Relaxed structures: MgCdCu2O4

The Mg and Cu atoms of MgCdCu2O4 were arranged in different patterns on the sites that they share. All patterns used one cell of 16 atoms with 6 of these sites, and the atoms and the lattice relaxed.

MgCdCu2O4 (Pm), Pm order with 46% unlike pairs, spin-polarized, relaxed in PBEsol:
{"group": "Pm", "cell": {"a": 4.886, "b": 3.37, "c": 5.959, "beta": 90.4}, "sites": [["Cd", "1a", 0.52, 0, 0.6577], ["Cu", "1a", 0.0284, 0, 0.3283], ["Cu", "1b", 0.0256, 0.5, 0.8423], ["Mg", "1b", 0.5166, 0.5, 0.1699], ["O", "1a", 0.0554, 0, 0.6634], ["O", "1a", 0.6138, 0, 0.3098], ["O", "1b", 0.0998, 0.5, 0.1681], ["O", "1b", 0.6192, 0.5, 0.8606]]}

MgCdCu2O4 (Pm), Pm order with 62% unlike pairs, spin-polarized, relaxed in PBEsol:
{"group": "Pm", "cell": {"a": 5.281, "b": 3.32, "c": 5.621, "beta": 96.18}, "sites": [["Cd", "1a", 0.5067, 0, 0.6514], ["Cu", "1b", 0.0363, 0.5, 0.857], ["Cu", "1b", 0.4684, 0.5, 0.1286], ["Mg", "1a", 0.9813, 0, 0.3253], ["O", "1a", 0.0896, 0, 0.6768], ["O", "1a", 0.6029, 0, 0.2866], ["O", "1b", 0.1263, 0.5, 0.2059], ["O", "1b", 0.6672, 0.5, 0.8683]]}
